CuNO3 (R-3c)

CuNO3 was derived from AgNO3 (R-3c) by replacing Ag by Cu.

We optimised the atoms and lattice with plane-wave HSE06 in our DFT code, keeping the symmetry. For comparison we relaxed it with r2SCAN (our DFT code).

Computing times, on virtual CPUs of a shared AMD EPYC server
Method | k-points | One run
HSE06 (our DFT code) | 7×7×7 | 48 s on 4 CPUs
HSE06 (VASP) | 3×3×3 | not given
r2SCAN (our DFT code) | 7×7×7 | 36 s on 1 CPU
TASK (VASP) | 7×7×7 | not given
mBJ (VASP) | 7×7×7 | not given
DD-RSH-CAM (our DFT code) | 4×4×4 | 86 s on 1 CPU
One run is the wall time to compute the 10-atom cell from scratch, at fixed geometry with those k-points, plus any analysis of its bands, orbitals and charges, which differs between methods. One run of DD-RSH-CAM (our DFT code) leaves out the run for its permittivity. Semilocal runs correct the energies, forces and stresses of HSE06 (VASP) for a coarse k-mesh, and a single run's time leaves them out.

For the thermal conductivity, force constants were fitted to randomly displaced supercells, with k-meshes of their own, for the phonons' Boltzmann equation with three-phonon, four-phonon and isotope scattering. The crystal is perfect, ordered and at its 0 K volume, and conduction and scattering by electrons are left out. With r2SCAN or PBEsol, half of about 90 measured crystals came within a fifth and nine in ten within a factor of 2, not counting the softest and most anharmonic, for which no value is given. Heat that tunnels between modes is added, by Wigner's formula. Where vibrations are sensitive to thermal motion, as here, PBEsol has typically come out a sixth too low.

Method | Band gap (eV) | Formation energy (eV/atom) | Volume per atom (Å³) | Mean lattice thermal conductivity at 300 K (W/(m K))
HSE06 | 2.06 | −0.242 | 10.80 | n/a
r2SCAN | 0.49 | −0.289 | 9.91 | 1.49

In HSE06 the gap is direct; the valence edge is mainly Cu d; the conduction edge is mainly N p and O p. The hybrid DD-RSH-CAM in our DFT code disagrees on the band gap, giving 3.56 eV.

At 0 K, PBEsol in our DFT code finds no imaginary vibration at the zone centre, though the machine-learned potential MACE-MPA-0+D3(BJ) finds it unstable against strain.

The crystal is trigonal (R-3c). Its primitive cell in extended XYZ format, in Å:
10
Lattice="-2.4082 4.1711 0 2.4082 4.1711 0 2.4082 -1.3904 -5.3752" pbc="T T T"
N 2.408 4.171 -4.031
N 0 2.781 -1.344
O 1.247 0 -4.031
O 1.161 6.952 -1.344
O 1.785 5.251 -4.031
O 0.623 1.701 -1.344
O 1.785 3.091 -4.031
O 0.623 3.86 -1.344
Cu 2.408 1.39 -2.688
Cu 0 0 0